Relaxed structures: MgSc2ZrO

In MgSc2ZrO, every Zr atom was replaced by Ti, Sn or Hf. Each began in the structure of MgSc2ZrO, and the atoms and the lattice relaxed within its symmetry.

MgSc2ZrO (P4/mmm), relaxed in r2SCAN (VASP):
{"group": "P4/mmm", "cell": {"a": 4.447, "c": 4.554}, "sites": [["Mg", "1a", 0, 0, 0], ["O", "1d", 0.5, 0.5, 0.5], ["Sc", "2e", 0, 0.5, 0.5], ["Zr", "1c", 0.5, 0.5, 0]]}

MgSc2ZrO (P4/mmm), relaxed in PBEsol (GPAW):
{"group": "P4/mmm", "cell": {"a": 4.407, "c": 4.491}, "sites": [["Mg", "1a", 0, 0, 0], ["O", "1d", 0.5, 0.5, 0.5], ["Sc", "2e", 0, 0.5, 0.5], ["Zr", "1c", 0.5, 0.5, 0]]}

MgSc2ZrO (P4/mmm), relaxed in mBEEF (VASP):
{"group": "P4/mmm", "cell": {"a": 4.462, "c": 4.534}, "sites": [["Mg", "1a", 0, 0, 0], ["O", "1d", 0.5, 0.5, 0.5], ["Sc", "2e", 0, 0.5, 0.5], ["Zr", "1c", 0.5, 0.5, 0]]}

MgSc2TiO (P4/mmm), relaxed in PBEsol (GPAW):
{"group": "P4/mmm", "cell": {"a": 4.418, "c": 4.178}, "sites": [["Mg", "1a", 0, 0, 0], ["O", "1d", 0.5, 0.5, 0.5], ["Sc", "2e", 0, 0.5, 0.5], ["Ti", "1c", 0.5, 0.5, 0]]}

MgSc2TiO (P4/mmm), relaxed in mBEEF (VASP):
{"group": "P4/mmm", "cell": {"a": 4.498, "c": 4.183}, "sites": [["Mg", "1a", 0, 0, 0], ["O", "1d", 0.5, 0.5, 0.5], ["Sc", "2e", 0, 0.5, 0.5], ["Ti", "1c", 0.5, 0.5, 0]]}

MgSc2SnO (P4/mmm), unstable to distortion according to a learned potential, relaxed in PBEsol (GPAW):
{"group": "P4/mmm", "cell": {"a": 4.256, "c": 5.194}, "sites": [["Mg", "1a", 0, 0, 0], ["O", "1d", 0.5, 0.5, 0.5], ["Sc", "2e", 0, 0.5, 0.5], ["Sn", "1c", 0.5, 0.5, 0]]}

MgSc2SnO (P4/mmm), unstable to distortion according to a learned potential, relaxed in mBEEF (VASP):
{"group": "P4/mmm", "cell": {"a": 4.295, "c": 5.311}, "sites": [["Mg", "1a", 0, 0, 0], ["O", "1d", 0.5, 0.5, 0.5], ["Sc", "2e", 0, 0.5, 0.5], ["Sn", "1c", 0.5, 0.5, 0]]}

MgSc2HfO (P4/mmm), relaxed in PBEsol (GPAW):
{"group": "P4/mmm", "cell": {"a": 4.424, "c": 4.418}, "sites": [["Hf", "1c", 0.5, 0.5, 0], ["Mg", "1a", 0, 0, 0], ["O", "1d", 0.5, 0.5, 0.5], ["Sc", "2e", 0, 0.5, 0.5]]}

MgSc2HfO (P4/mmm), relaxed in mBEEF (VASP):
{"group": "P4/mmm", "cell": {"a": 4.509, "c": 4.364}, "sites": [["Hf", "1c", 0.5, 0.5, 0], ["Mg", "1a", 0, 0, 0], ["O", "1d", 0.5, 0.5, 0.5], ["Sc", "2e", 0, 0.5, 0.5]]}

MgSc2TiO (P4/mmm), held on the lattice of MgSc2ZrO, relaxed in r2SCAN (VASP):
{"group": "P4/mmm", "cell": {"a": 4.447, "c": 4.554}, "sites": [["Mg", "1a", 0, 0, 0], ["O", "1d", 0.5, 0.5, 0.5], ["Sc", "2e", 0, 0.5, 0.5], ["Ti", "1c", 0.5, 0.5, 0]]}

MgSc2TiO (P4/mmm), held on the lattice of MgSc2ZrO, relaxed in PBEsol (GPAW):
{"group": "P4/mmm", "cell": {"a": 4.407, "c": 4.491}, "sites": [["Mg", "1a", 0, 0, 0], ["O", "1d", 0.5, 0.5, 0.5], ["Sc", "2e", 0, 0.5, 0.5], ["Ti", "1c", 0.5, 0.5, 0]]}

MgSc2TiO (P4/mmm), held on the lattice of MgSc2ZrO, relaxed in mBEEF (VASP):
{"group": "P4/mmm", "cell": {"a": 4.462, "c": 4.534}, "sites": [["Mg", "1a", 0, 0, 0], ["O", "1d", 0.5, 0.5, 0.5], ["Sc", "2e", 0, 0.5, 0.5], ["Ti", "1c", 0.5, 0.5, 0]]}
